Trigonal Ti3S4Te2 from first principles

The starting structure is that of TiS2 (P-3m1), with 1/3 of the S replaced by Te in one ordered arrangement.

How was it computed?
The geometry is from PBE+D3(BJ) (420 eV cutoff) under symmetry constraints.

Computing times, on virtual CPUs of a shared Intel Xeon (Granite Rapids) server
Method | k-points | One run
PBE+D3(BJ) | 11×11×2 | 48 s on 1 CPU
r2SCAN | 11×11×2 | 44 s on 1 CPU
One run is the wall time to compute the 9-atom cell from scratch, at fixed geometry with those k-points, plus any analysis of its bands, orbitals and charges, which differs between methods.

The density of states is a broadened average over interpolated bands, and can be 20% or more from the value at the Fermi level itself. The formation energy's elemental references include the S8 molecule.

Where are the atoms?
Trigonal, P-3m1 (No. 164), with a = 3.442 Å, c = 17.641 Å
S 2d (2/3, 1/3, 0.2651), 2d (1/3, 2/3, 0.4238)
Ti 2c (0, 0, 0.3453), 1a (0, 0, 0)
Te 2d (1/3, 2/3, 0.1058)

What does the calculation predict?
Property | PBE+D3(BJ)
Formation energy (eV/atom) | −1.169
Volume per atom (Å³) | 20.11
Density of states at E_F (states/eV per atom) | 0.41

It has no band gap in PBE+D3(BJ), and the states at the Fermi level are mainly Ti d.